Relaxed structures: ZrTiSi2

In ZrTiSi2, every Ti atom was replaced by Hf or Ta. Each began in the structure of ZrTiSi2, and the atoms and the lattice relaxed within its symmetry.

ZrHfSi2 (Pmmn), unstable to distortion according to a learned potential, relaxed in PBEsol (GPAW):
{"group": "Pmmn", "origin": 2, "cell": {"a": 3.871, "b": 7.546, "c": 4.778}, "sites": [["Hf", "2b", 0.25, 0.75, 0.2881], ["Si", "4e", 0.25, 0.001, 0.7359], ["Zr", "2a", 0.25, 0.25, 0.2077]]}

ZrTaSi2 (Pmmn), unstable to distortion according to a learned potential, relaxed in PBEsol (GPAW):
{"group": "Pmmn", "origin": 2, "cell": {"a": 3.698, "b": 7.432, "c": 4.858}, "sites": [["Si", "4e", 0.25, 0.0059, 0.6967], ["Ta", "2b", 0.25, 0.75, 0.3036], ["Zr", "2a", 0.25, 0.25, 0.1868]]}

ZrHfSi2 (Pmmn), held on the lattice of ZrTiSi2, relaxed in PBEsol (GPAW):
{"group": "Pmmn", "origin": 2, "cell": {"a": 3.675, "b": 7.451, "c": 4.731}, "sites": [["Hf", "2b", 0.25, 0.75, 0.2879], ["Si", "4e", 0.25, 0.0009, 0.7247], ["Zr", "2a", 0.25, 0.25, 0.2036]]}
